Relaxed structures: GaN

Shear strain was applied to GaN between [110] and [001]. The strain is the decrease of the right angle between them, in hundredths of a radian. Only the atoms relaxed in the strained cells.

GaN (F-43m), +1.2% shear strain between [110] and [001], relaxed in r2SCAN (VASP):
{"group": "Cm", "cell": {"a": 5.488, "b": 3.186, "c": 3.187, "beta": 124.81}, "sites": [["Ga", "2a", 0, 0, 0.9988], ["N", "2a", 0.25, 0.5, 0.2512]]}

GaN (F-43m), +1.2% shear strain between [110] and [001], relaxed in PBEsol (Quantum ESPRESSO):
{"group": "Cm", "cell": {"a": 5.479, "b": 3.181, "c": 3.181, "beta": 124.81}, "sites": [["Ga", "2a", 0, 0, 0.9987], ["N", "2a", 0.25, 0.5, 0.2513]]}

GaN (F-43m), +1.2% shear strain between [110] and [001], relaxed in BEEF-vdW (VASP):
{"group": "Cm", "cell": {"a": 5.558, "b": 3.227, "c": 3.227, "beta": 124.81}, "sites": [["Ga", "2a", 0, 0, 0.9989], ["N", "2a", 0.25, 0.5, 0.2511]]}

GaN (F-43m), +2.4% shear strain between [110] and [001], relaxed in r2SCAN (VASP):
{"group": "Cm", "cell": {"a": 5.457, "b": 3.186, "c": 3.187, "beta": 124.35}, "sites": [["Ga", "2a", 0.0001, 0, 0.9976], ["N", "2a", 0.2499, 0.5, 0.2524]]}

GaN (F-43m), +2.4% shear strain between [110] and [001], relaxed in PBEsol (Quantum ESPRESSO):
{"group": "Cm", "cell": {"a": 5.448, "b": 3.181, "c": 3.181, "beta": 124.35}, "sites": [["Ga", "2a", 0.0001, 0, 0.9975], ["N", "2a", 0.2499, 0.5, 0.2525]]}

GaN (F-43m), +2.4% shear strain between [110] and [001], relaxed in BEEF-vdW (VASP):
{"group": "Cm", "cell": {"a": 5.526, "b": 3.227, "c": 3.227, "beta": 124.35}, "sites": [["Ga", "2a", 0.0001, 0, 0.9978], ["N", "2a", 0.2499, 0.5, 0.2522]]}

GaN (F-43m), +3.6% shear strain between [110] and [001], relaxed in r2SCAN (VASP):
{"group": "Cm", "cell": {"a": 5.426, "b": 3.186, "c": 3.187, "beta": 123.88}, "sites": [["Ga", "2a", 0.0001, 0, 0.9963], ["N", "2a", 0.2499, 0.5, 0.2537]]}

GaN (F-43m), +3.6% shear strain between [110] and [001], relaxed in PBEsol (Quantum ESPRESSO):
{"group": "Cm", "cell": {"a": 5.417, "b": 3.181, "c": 3.182, "beta": 123.88}, "sites": [["Ga", "2a", 0.0001, 0, 0.9963], ["N", "2a", 0.2499, 0.5, 0.2537]]}

GaN (F-43m), +3.6% shear strain between [110] and [001], relaxed in BEEF-vdW (VASP):
{"group": "Cm", "cell": {"a": 5.495, "b": 3.227, "c": 3.228, "beta": 123.88}, "sites": [["Ga", "2a", 0.0001, 0, 0.9968], ["N", "2a", 0.2499, 0.5, 0.2532]]}

GaN (F-43m), +3.6% shear strain between [110] and [001], relaxed in LDA (ABINIT):
{"group": "Cm", "cell": {"a": 5.362, "b": 3.149, "c": 3.15, "beta": 123.88}, "sites": [["Ga", "2a", 0.0001, 0, 0.9962], ["N", "2a", 0.2499, 0.5, 0.2538]]}
